SbB5N6 (P3m1)

SbB5N6 was built from AlB5N6 (P3m1; itself made from BN by substitution) by replacing Al by Sb.

The geometry is from PBE (VASP, 520 eV cutoff) under symmetry constraints. Values from the machine-learned potential MACE-MPA-0 follow a separate relaxation.

Computing times, on virtual CPUs of a shared server
Method | k-points | One run
PBE (VASP) | 14×14×3 | 2.6 min on 1 CPU
r2SCAN (VASP) | 14×14×3 | 6.9 min on 1 CPU
MACE-MPA-0 | n/a | 1.1 s on 1 CPU
One run is the wall time to compute the 12-atom cell from scratch, at fixed geometry with those k-points, plus any analysis of its bands, orbitals and charges, which differs between methods.

A machine-learned potential finds that this structure, once disturbed, distorts and gains at least 266 meV per atom. The density of states is a broadened average over interpolated bands, and can be 20% or more from the value at the Fermi level itself.

data_SbB5N6
_symmetry_space_group_name_H-M 'P3m1'
_symmetry_Int_Tables_number 156
_cell_length_a 2.677
_cell_length_b 2.677
_cell_length_c 14.318
_cell_angle_alpha 90
_cell_angle_beta 90
_cell_angle_gamma 120
loop_
_atom_site_label
_atom_site_fract_x
_atom_site_fract_y
_atom_site_fract_z
B1 0.3333 0.6667 0.3114
B2 0 0 0.1643
B3 0 0 0.4598
B4 0.3333 0.6667 0.0173
B5 0 0 0.8703
N1 0.3333 0.6667 0.2006
N2 0 0 0.0538
N3 0.3333 0.6667 0.4917
N4 0 0 0.3472
N5 0.3333 0.6667 0.907
N6 0 0 0.7647
Sb1 0.3333 0.6667 0.6619

Property | Method and value
Formation energy (eV/atom) | PBE gives −0.503, MACE-MPA-0 gives −0.611
Volume per atom (Å³) | PBE gives 7.41, MACE-MPA-0 gives 7.34
Bulk modulus (GPa) | MACE-MPA-0 gives 289
Density of states within 0.4 eV of E_F (states/eV per atom) | PBE gives 0.15

It has no band gap in PBE, and the states at the Fermi level are mainly N p.

At 0 K, MACE-MPA-0 finds no imaginary vibration at the zone centre.